Relaxed structures: Nb4GeC2Sb

In Nb4GeC2Sb, every Nb atom was replaced by Ti or Mo. Each began in the structure of Nb4GeC2Sb, and the atoms and the lattice relaxed within its symmetry.

Nb4GeC2Sb (P-6m2), relaxed in optB88-vdW (VASP):
{"group": "P-6m2", "cell": {"a": 3.319, "c": 12.822}, "sites": [["C", "2i", "2/3", "1/3", 0.2413], ["Ge", "1a", 0, 0, 0], ["Nb", "2g", 0, 0, 0.3286], ["Nb", "2h", "1/3", "2/3", 0.1516], ["Sb", "1d", "1/3", "2/3", 0.5]]}

Nb4GeC2Sb (P-6m2), relaxed in OFR2 (VASP):
{"group": "P-6m2", "cell": {"a": 3.305, "c": 12.64}, "sites": [["C", "2i", "2/3", "1/3", 0.2414], ["Ge", "1a", 0, 0, 0], ["Nb", "2g", 0, 0, 0.3296], ["Nb", "2h", "1/3", "2/3", 0.1509], ["Sb", "1d", "1/3", "2/3", 0.5]]}

Ti4GeC2Sb (P-6m2), relaxed in PBEsol (our DFT code):
{"group": "P-6m2", "cell": {"a": 3.129, "c": 12.996}, "sites": [["C", "2i", "2/3", "1/3", 0.2437], ["Ge", "1a", 0, 0, 0], ["Sb", "1d", "1/3", "2/3", 0.5], ["Ti", "2g", 0, 0, 0.3294], ["Ti", "2h", "1/3", "2/3", 0.157]]}

Ti4GeC2Sb (P-6m2), relaxed in optB88-vdW (VASP):
{"group": "P-6m2", "cell": {"a": 3.175, "c": 13.058}, "sites": [["C", "2i", "2/3", "1/3", 0.2435], ["Ge", "1a", 0, 0, 0], ["Sb", "1d", "1/3", "2/3", 0.5], ["Ti", "2g", 0, 0, 0.3288], ["Ti", "2h", "1/3", "2/3", 0.1569]]}

Ti4GeC2Sb (P-6m2), relaxed in OFR2 (VASP):
{"group": "P-6m2", "cell": {"a": 3.154, "c": 12.952}, "sites": [["C", "2i", "2/3", "1/3", 0.2438], ["Ge", "1a", 0, 0, 0], ["Sb", "1d", "1/3", "2/3", 0.5], ["Ti", "2g", 0, 0, 0.3301], ["Ti", "2h", "1/3", "2/3", 0.1564]]}

Mo4GeC2Sb (P-6m2), unstable to distortion according to a learned potential, relaxed in PBEsol (our DFT code):
{"group": "P-6m2", "cell": {"a": 3.164, "c": 12.703}, "sites": [["C", "2i", "2/3", "1/3", 0.2419], ["Ge", "1a", 0, 0, 0], ["Mo", "2g", 0, 0, 0.3238], ["Mo", "2h", "1/3", "2/3", 0.1526], ["Sb", "1d", "1/3", "2/3", 0.5]]}

Mo4GeC2Sb (P-6m2), unstable to distortion according to a learned potential, relaxed in optB88-vdW (VASP):
{"group": "P-6m2", "cell": {"a": 3.222, "c": 12.718}, "sites": [["C", "2i", "2/3", "1/3", 0.2417], ["Ge", "1a", 0, 0, 0], ["Mo", "2g", 0, 0, 0.3226], ["Mo", "2h", "1/3", "2/3", 0.1516], ["Sb", "1d", "1/3", "2/3", 0.5]]}

Mo4GeC2Sb (P-6m2), unstable to distortion according to a learned potential, relaxed in OFR2 (VASP):
{"group": "P-6m2", "cell": {"a": 3.202, "c": 12.558}, "sites": [["C", "2i", "2/3", "1/3", 0.2419], ["Ge", "1a", 0, 0, 0], ["Mo", "2g", 0, 0, 0.3233], ["Mo", "2h", "1/3", "2/3", 0.1511], ["Sb", "1d", "1/3", "2/3", 0.5]]}

Mo4GeC2Sb (P-6m2), held on the lattice of Nb4GeC2Sb, relaxed in r2SCAN (our DFT code):
{"group": "P-6m2", "cell": {"a": 3.32, "c": 12.69}, "sites": [["C", "2i", "2/3", "1/3", 0.2413], ["Ge", "1a", 0, 0, 0], ["Mo", "2g", 0, 0, 0.3169], ["Mo", "2h", "1/3", "2/3", 0.1503], ["Sb", "1d", "1/3", "2/3", 0.5]]}

Mo4GeC2Sb (P-6m2), held on the lattice of Nb4GeC2Sb, relaxed in PBEsol (our DFT code):
{"group": "P-6m2", "cell": {"a": 3.26, "c": 12.851}, "sites": [["C", "2i", "2/3", "1/3", 0.2413], ["Ge", "1a", 0, 0, 0], ["Mo", "2g", 0, 0, 0.3197], ["Mo", "2h", "1/3", "2/3", 0.1535], ["Sb", "1d", "1/3", "2/3", 0.5]]}

Mo4GeC2Sb (P-6m2), held on the lattice of Nb4GeC2Sb, relaxed in optB88-vdW (VASP):
{"group": "P-6m2", "cell": {"a": 3.319, "c": 12.818}, "sites": [["C", "2i", "2/3", "1/3", 0.2412], ["Ge", "1a", 0, 0, 0], ["Mo", "2g", 0, 0, 0.318], ["Mo", "2h", "1/3", "2/3", 0.1515], ["Sb", "1d", "1/3", "2/3", 0.5]]}

Mo4GeC2Sb (P-6m2), held on the lattice of Nb4GeC2Sb, relaxed in OFR2 (VASP):
{"group": "P-6m2", "cell": {"a": 3.305, "c": 12.644}, "sites": [["C", "2i", "2/3", "1/3", 0.2414], ["Ge", "1a", 0, 0, 0], ["Mo", "2g", 0, 0, 0.3186], ["Mo", "2h", "1/3", "2/3", 0.1509], ["Sb", "1d", "1/3", "2/3", 0.5]]}
